Relaxed structures: SiSn

Biaxial strain was applied to SiSn in the (001) plane. Positive strain is tensile. The atoms and the rest of the lattice relaxed, so that the only stress is the imposed one.

SiSn (Pmma), relaxed in OFR2 (VASP):
{"group": "Pmma", "cell": {"a": 4.168, "b": 4.244, "c": 6.013}, "sites": [["Si", "2f", 0.25, 0.5, 0.6043], ["Sn", "2e", 0.25, 0, 0.8508]]}

SiSn (Pmma), relaxed in HSE06 (VASP):
{"group": "Pmma", "cell": {"a": 4.17, "b": 4.248, "c": 6.052}, "sites": [["Si", "2f", 0.25, 0.5, 0.6049], ["Sn", "2e", 0.25, 0, 0.852]]}

SiSn (Pmma), relaxed in vdW-DF-C09 (SIESTA):
{"group": "Pmma", "cell": {"a": 4.187, "b": 4.283, "c": 6.086}, "sites": [["Si", "2f", 0.25, 0.5, 0.6038], ["Sn", "2e", 0.25, 0, 0.8496]]}

SiSn (Pmma), +1.2% biaxial strain in the (001) plane, relaxed in r2SCAN (VASP):
{"group": "Pmma", "cell": {"a": 4.235, "b": 4.31, "c": 5.99}, "sites": [["Si", "2f", 0.25, 0.5, 0.6042], ["Sn", "2e", 0.25, 0, 0.8506]]}

SiSn (Pmma), +1.2% biaxial strain in the (001) plane, relaxed in PBEsol (Quantum ESPRESSO):
{"group": "Pmma", "cell": {"a": 4.202, "b": 4.3, "c": 5.953}, "sites": [["Si", "2f", 0.25, 0.5, 0.6037], ["Sn", "2e", 0.25, 0, 0.8491]]}

SiSn (Pmma), +1.2% biaxial strain in the (001) plane, relaxed in OFR2 (VASP):
{"group": "Pmma", "cell": {"a": 4.218, "b": 4.295, "c": 5.954}, "sites": [["Si", "2f", 0.25, 0.5, 0.6044], ["Sn", "2e", 0.25, 0, 0.8507]]}

SiSn (Pmma), +1.2% biaxial strain in the (001) plane, relaxed in HSE06 (VASP):
{"group": "Pmma", "cell": {"a": 4.22, "b": 4.3, "c": 5.994}, "sites": [["Si", "2f", 0.25, 0.5, 0.6052], ["Sn", "2e", 0.25, 0, 0.852]]}

SiSn (Pmma), +1.2% biaxial strain in the (001) plane, relaxed in vdW-DF-C09 (SIESTA):
{"group": "Pmma", "cell": {"a": 4.236, "b": 4.334, "c": 6.014}, "sites": [["Si", "2f", 0.25, 0.5, 0.6041], ["Sn", "2e", 0.25, 0, 0.8502]]}

SiSn (Pmma), +2.4% biaxial strain in the (001) plane, relaxed in r2SCAN (VASP):
{"group": "Pmma", "cell": {"a": 4.285, "b": 4.361, "c": 5.93}, "sites": [["Si", "2f", 0.25, 0.5, 0.6043], ["Sn", "2e", 0.25, 0, 0.8505]]}

SiSn (Pmma), +2.4% biaxial strain in the (001) plane, relaxed in PBEsol (Quantum ESPRESSO):
{"group": "Pmma", "cell": {"a": 4.252, "b": 4.351, "c": 5.887}, "sites": [["Si", "2f", 0.25, 0.5, 0.6037], ["Sn", "2e", 0.25, 0, 0.8488]]}

SiSn (Pmma), +2.4% biaxial strain in the (001) plane, relaxed in OFR2 (VASP):
{"group": "Pmma", "cell": {"a": 4.268, "b": 4.346, "c": 5.89}, "sites": [["Si", "2f", 0.25, 0.5, 0.6045], ["Sn", "2e", 0.25, 0, 0.8506]]}

SiSn (Pmma), +2.4% biaxial strain in the (001) plane, relaxed in HSE06 (VASP):
{"group": "Pmma", "cell": {"a": 4.27, "b": 4.351, "c": 5.935}, "sites": [["Si", "2f", 0.25, 0.5, 0.6054], ["Sn", "2e", 0.25, 0, 0.8521]]}

SiSn (Pmma), +2.4% biaxial strain in the (001) plane, relaxed in vdW-DF-C09 (SIESTA):
{"group": "Pmma", "cell": {"a": 4.286, "b": 4.385, "c": 5.947}, "sites": [["Si", "2f", 0.25, 0.5, 0.6042], ["Sn", "2e", 0.25, 0, 0.85]]}

SiSn (Pmma), +3.6% biaxial strain in the (001) plane, relaxed in r2SCAN (VASP):
{"group": "Pmma", "cell": {"a": 4.335, "b": 4.412, "c": 5.869}, "sites": [["Si", "2f", 0.25, 0.5, 0.6044], ["Sn", "2e", 0.25, 0, 0.8504]]}

SiSn (Pmma), +3.6% biaxial strain in the (001) plane, relaxed in PBEsol (Quantum ESPRESSO):
{"group": "Pmma", "cell": {"a": 4.301, "b": 4.402, "c": 5.818}, "sites": [["Si", "2f", 0.25, 0.5, 0.6037], ["Sn", "2e", 0.25, 0, 0.8486]]}

SiSn (Pmma), +3.6% biaxial strain in the (001) plane, relaxed in OFR2 (VASP):
{"group": "Pmma", "cell": {"a": 4.318, "b": 4.397, "c": 5.812}, "sites": [["Si", "2f", 0.25, 0.5, 0.6045], ["Sn", "2e", 0.25, 0, 0.8504]]}

SiSn (Pmma), +3.6% biaxial strain in the (001) plane, relaxed in HSE06 (VASP):
{"group": "Pmma", "cell": {"a": 4.32, "b": 4.402, "c": 5.876}, "sites": [["Si", "2f", 0.25, 0.5, 0.6055], ["Sn", "2e", 0.25, 0, 0.852]]}

SiSn (Pmma), +3.6% biaxial strain in the (001) plane, relaxed in vdW-DF-C09 (SIESTA):
{"group": "Pmma", "cell": {"a": 4.337, "b": 4.437, "c": 5.876}, "sites": [["Si", "2f", 0.25, 0.5, 0.6041], ["Sn", "2e", 0.25, 0, 0.8496]]}

SiSn (Pmma), +3.6% biaxial strain in the (001) plane, other dimensions held, relaxed in r2SCAN (VASP):
{"group": "Pmma", "cell": {"a": 4.335, "b": 4.412, "c": 6.049}, "sites": [["Si", "2f", 0.25, 0.5, 0.6049], ["Sn", "2e", 0.25, 0, 0.8513]]}

SiSn (Pmma), +3.6% biaxial strain in the (001) plane, other dimensions held, relaxed in PBEsol (Quantum ESPRESSO):
{"group": "Pmma", "cell": {"a": 4.301, "b": 4.402, "c": 6.028}, "sites": [["Si", "2f", 0.25, 0.5, 0.6045], ["Sn", "2e", 0.25, 0, 0.8498]]}

SiSn (Pmma), +3.6% biaxial strain in the (001) plane, other dimensions held, relaxed in OFR2 (VASP):
{"group": "Pmma", "cell": {"a": 4.318, "b": 4.397, "c": 6.013}, "sites": [["Si", "2f", 0.25, 0.5, 0.6052], ["Sn", "2e", 0.25, 0, 0.8514]]}

SiSn (Pmma), +3.6% biaxial strain in the (001) plane, other dimensions held, relaxed in HSE06 (VASP):
{"group": "Pmma", "cell": {"a": 4.32, "b": 4.402, "c": 6.052}, "sites": [["Si", "2f", 0.25, 0.5, 0.6058], ["Sn", "2e", 0.25, 0, 0.8528]]}

SiSn (Pmma), +3.6% biaxial strain in the (001) plane, other dimensions held, relaxed in vdW-DF-C09 (SIESTA):
{"group": "Pmma", "cell": {"a": 4.337, "b": 4.437, "c": 6.088}, "sites": [["Si", "2f", 0.25, 0.5, 0.6046], ["Sn", "2e", 0.25, 0, 0.8504]]}
